Computed properties of Ge6S2SeTe3 (C2/m)

This crystal was derived from Pb6S2SeTe3 (C2/m) by replacing Pb by Ge.

How was it computed?
We optimised the atoms and lattice with plane-wave r2SCAN in our DFT code, keeping the symmetry. We then ran the hybrid HSE06 (VASP) on the result. For comparison we relaxed it with PBEsol (our DFT code).

Computing times, on virtual CPUs of a shared AMD EPYC server
Method | k-points | One run
r2SCAN (our DFT code) | 5×5×4 | 79 s on 1 CPU
r2SCAN (GPAW) | 5×5×4 | not given
PBEsol (our DFT code) | 5×5×4 | 52 s on 1 CPU
mBJ (VASP) | 5×5×4 | not given
HISS+SOC (our DFT code) | 3×3×2 | 3.7 min on 4 CPUs
HSE06 (VASP) | 3×3×2 | not given
One run is the wall time to compute the 12-atom cell from scratch, at fixed geometry with those k-points, plus any analysis of its bands, orbitals and charges, which differs between methods.

A machine-learned potential finds that this structure, once disturbed, distorts and gains at least 32 meV per atom. Spin-orbit coupling is left out of the properties listed below, though the crystal holds Te. The formation energy's elemental references include the S8 molecule.

Where are the atoms?
data_Ge6S2SeTe3
_symmetry_space_group_name_H-M 'C2/m'
_symmetry_Int_Tables_number 12
_cell_length_a 7.029
_cell_length_b 12.168
_cell_length_c 6.984
_cell_angle_alpha 90
_cell_angle_beta 109.58
_cell_angle_gamma 90
loop_
_atom_site_label
_atom_site_fract_x
_atom_site_fract_y
_atom_site_fract_z
S1 0 0.1651 0.5
Se1 0 0.5 0.5
Te1 0 0 0
Te2 0 0.3351 0
Ge1 0.2345 0 0.7242
Ge2 0.2541 0.1697 0.2708

What does the calculation predict?
Property | Method and value
Band gap (eV) | r2SCAN gives 0.28, HSE06 gives 0.49, PBEsol gives 0.05
Formation energy (eV/atom) | r2SCAN gives −0.044, PBEsol gives −0.156
Volume per atom (Å³) | r2SCAN gives 23.45, PBEsol gives 22.66
Bulk modulus (GPa) | PBEsol gives 62
Shear modulus (GPa) | PBEsol gives 44
Debye temperature from elasticity (K) | PBEsol gives 317

The r2SCAN gap is so narrow that the bands may be crossed or inverted.

What is known of its stability?
The polar vibrations of monochalcogenides of Ge, Sn or Pb are sensitive to the pseudopotential, the basis and, with a narrow gap or none, the k-mesh. Under one functional, two programs can differ on them by tens of cm⁻¹, and even on whether the cell is stable, so a difference between methods needn't come from the functional. At 0 K, PBEsol finds it unstable, with imaginary vibration at the zone centre (down to 98i cm⁻¹).